Relaxed structures: Zn2SnSiN4

The amount of Al in Zn2SnSiN4 was varied, by putting it in place of one Zn atom (site 1 of 2) in cells of 32 and 16 atoms. In each cell the atoms and the lattice relaxed.

Zn2SnSiN4 (Pc), relaxed in PBEsol (VASP):
{"group": "Pc", "cell": {"a": 5.256, "b": 5.543, "c": 8.316, "beta": 129.08}, "sites": [["N", "2a", 0, 0.179, 0.3994], ["N", "2a", 0.2312, 0.3742, 0.1232], ["N", "2a", 0.4571, 0.1845, 0.8503], ["N", "2a", 0.7875, 0.3232, 0.6268], ["Si", "2a", 0.1185, 0.3286, 0.6246], ["Sn", "2a", 0.3672, 0.1697, 0.3731], ["Zn", "2a", 0.621, 0.345, 0.1261], ["Zn", "2a", 0.8694, 0.1784, 0.8764]]}

Zn2SnSiN4 (Pc), relaxed in vdW-DF-C09 (SIESTA):
{"group": "Pc", "cell": {"a": 5.28, "b": 5.569, "c": 8.357, "beta": 129.05}, "sites": [["N", "2a", 0.2314, 0.3737, 0.1216], ["N", "2a", 0.4593, 0.1865, 0.8514], ["N", "2a", 0.7885, 0.3248, 0.6285], ["N", "2a", 0.9961, 0.1774, 0.3983], ["Si", "2a", 0.1184, 0.3288, 0.6245], ["Sn", "2a", 0.3676, 0.1697, 0.3734], ["Zn", "2a", 0.6214, 0.3443, 0.126], ["Zn", "2a", 0.8694, 0.1796, 0.8764]]}

Al substituting for Zn (site 1 of 2) in Zn2SnSiN4 (Pc), 12.5% Al, relaxed in r2SCAN (VASP):
32
Lattice="5.2669 5.5473 -0.0048 -5.2669 5.5473 0.0026 5.2623 -0.0013 6.4759" pbc="T T T"
N 0.533 0.989 0.647
N 0.482 6.412 0.611
Al -0.022 4.559 0.809
Sn -2.661 6.491 0.819
Sn 2.6 6.493 0.822
Zn -0.039 10.095 0.793
N -1.934 4.53 1.012
N 3.193 4.526 0.965
N 0.817 3.831 2.335
N 3.173 2.095 2.434
Si 2.591 3.739 2.408
Zn 5.243 7.446 2.422
Zn -0.043 7.461 2.431
N 3.205 7.625 2.436
N 0.886 9.289 2.393
Si 2.632 9.266 2.44
N 3.133 4.552 3.866
N 3.155 10.097 3.892
Zn 2.595 0.991 4.038
Sn 5.227 4.598 4.025
Zn 2.588 6.543 4.035
Sn -0.028 4.612 4.093
N 0.551 6.608 4.233
N 5.818 6.573 4.197
Zn 2.613 3.626 5.645
N 3.479 1.789 5.663
Si 5.219 1.827 5.692
Zn 7.87 3.642 5.655
N 3.477 7.345 5.652
Si 5.217 7.344 5.651
N 5.851 8.974 5.693
N 5.762 3.521 5.773

Al substituting for Zn (site 1 of 2) in Zn2SnSiN4 (Pc), 12.5% Al, relaxed in PBEsol (VASP):
32
Lattice="5.2646 5.5405 -0.0051 -5.2654 5.5412 0.0027 5.2601 -0.0018 6.457" pbc="T T T"
N 0.481 6.411 0.619
N 0.528 0.984 0.654
Al -0.022 4.554 0.804
Sn -2.662 6.484 0.817
Sn 2.599 6.485 0.819
Zn -0.043 10.089 0.792
N -1.938 4.521 0.998
N 3.196 4.517 0.954
N 0.815 3.816 2.332
N 3.183 2.084 2.435
Si 2.593 3.731 2.405
Zn -0.043 7.448 2.42
Zn 5.238 7.44 2.414
N 3.211 7.609 2.437
N 0.876 9.271 2.38
Si 2.627 9.253 2.432
N 3.13 4.551 3.867
N 3.146 10.091 3.889
Zn 2.591 0.986 4.027
Sn 5.224 4.596 4.01
Zn 2.584 6.53 4.025
Sn -0.033 4.607 4.081
N 0.558 6.598 4.208
N 5.822 6.57 4.175
N 3.472 1.791 5.64
Zn 2.611 3.624 5.633
Zn 7.863 3.638 5.64
N 3.469 7.343 5.629
Si 5.215 7.341 5.634
Si 5.219 1.824 5.671
N 5.855 8.975 5.682
N 5.772 3.518 5.751

Al substituting for Zn (site 1 of 2) in Zn2SnSiN4 (Pc), 12.5% Al, relaxed in vdW-DF-C09 (SIESTA):
32
Lattice="5.2914 5.57 -0.0068 -5.2941 5.5724 0.0028 5.2868 -0.0036 6.4898" pbc="T T T"
N 0.469 6.439 0.627
N 0.51 0.978 0.663
Al -0.024 4.573 0.809
Sn -2.683 6.521 0.819
Sn 2.616 6.52 0.821
Zn -0.047 10.134 0.795
N -1.948 4.533 0.995
N 3.216 4.528 0.951
N 0.816 3.826 2.336
Si 2.604 3.748 2.42
Zn -0.042 7.482 2.421
Zn 5.269 7.481 2.427
N 0.875 9.308 2.375
Si 2.637 9.301 2.442
N 3.21 2.093 2.458
N 3.239 7.649 2.461
N 3.127 4.585 3.897
N 3.142 10.156 3.913
Zn 2.606 0.997 4.048
Sn 5.251 4.62 4.026
Zn 2.6 6.572 4.047
Sn -0.035 4.633 4.106
N 0.567 6.649 4.217
N 5.86 6.618 4.19
N 3.483 7.392 5.648
N 3.487 1.809 5.655
Si 5.246 1.834 5.696
Zn 2.628 3.647 5.668
Zn 7.901 3.656 5.663
Si 5.242 7.382 5.664
N 5.897 9.022 5.726
N 5.811 3.534 5.789

Al substituting for Zn (site 1 of 2) in Zn2SnSiN4 (Pc), 25% Al, relaxed in r2SCAN (VASP):
16
Lattice="5.2495 -0.0055 -0.0048 -0.0058 5.5327 -0.0043 -0.0059 -0.0051 6.5365" pbc="T T T"
N 0.498 0.835 0.616
Sn 2.596 0.944 0.829
Al 5.227 4.52 0.8
N 3.324 4.527 1.006
N 0.848 3.768 2.261
N 3.173 2.075 2.448
Si 2.594 3.719 2.423
Zn 5.216 1.901 2.466
N 3.048 4.538 3.901
Zn 2.574 0.991 4.076
Sn 5.225 4.583 4.081
N 0.545 1.115 4.26
N 3.458 1.779 5.72
Si 5.2 1.802 5.737
Zn 2.586 3.621 5.678
N 0.536 3.455 5.911

Al substituting for Zn (site 1 of 2) in Zn2SnSiN4 (Pc), 25% Al, relaxed in PBEsol (VASP):
16
Lattice="5.2555 -0.0042 -0.0047 -0.0045 5.5296 -0.0034 -0.0058 -0.004 6.5055" pbc="T T T"
N 0.492 0.843 0.625
Sn 2.598 0.948 0.825
Al 5.231 4.521 0.798
N 3.323 4.522 0.992
N 0.845 3.755 2.263
Zn 5.22 1.895 2.446
N 3.19 2.07 2.448
Si 2.6 3.715 2.418
N 3.057 4.544 3.896
Zn 2.574 0.989 4.056
Sn 5.225 4.583 4.062
N 0.554 1.105 4.229
N 3.459 1.789 5.682
Si 5.207 1.804 5.705
Zn 2.591 3.623 5.662
N 0.548 3.461 5.869

Al substituting for Zn (site 1 of 2) in Zn2SnSiN4 (Pc), 25% Al, relaxed in vdW-DF-C09 (SIESTA):
16
Lattice="5.2819 -0.0055 -0.0047 -0.0058 5.5605 -0.0027 -0.0058 -0.0032 6.5469" pbc="T T T"
N 0.483 0.842 0.637
Sn 2.611 0.955 0.83
Al 5.254 4.541 0.806
N 3.339 4.536 0.992
N 0.847 3.755 2.258
Si 2.608 3.732 2.434
Zn 5.252 1.899 2.453
N 3.218 2.077 2.474
N 3.04 4.576 3.928
Zn 2.589 1.002 4.081
Sn 5.253 4.608 4.088
N 0.566 1.136 4.25
N 3.474 1.806 5.709
Si 5.237 1.82 5.742
Zn 2.603 3.646 5.702
N 0.564 3.479 5.929
